Relaxed structures: VMoSe4

In a sheet of VMoSe4, every V atom was replaced by Nb or Hf. Each began in the structure of VMoSe4, and the atoms and the in-plane lattice relaxed within its symmetry.

A sheet of HfMoSe4, relaxed in PBE (Quantum ESPRESSO):
6
Lattice="0 3.465 0 -6.1071 0 0 0 0 16.382" pbc="T T F"
Se -2.104 0 6.483
Se -5 1.733 6.541
Mo -4.083 0 8.191
Hf -1.05 1.733 8.191
Se -5 1.733 9.841
Se -2.104 0 9.899

A sheet of HfMoSe4, held on the lattice of VMoSe4, relaxed in PBE (Quantum ESPRESSO):
6
Lattice="0 3.3095 0 -5.7801 0 0 0 0 16.2959" pbc="T T F"
Se -1.965 0 6.344
Se -4.746 1.655 6.461
Mo -3.834 0 8.148
Hf -1.047 1.655 8.148
Se -4.746 1.655 9.834
Se -1.965 0 9.952
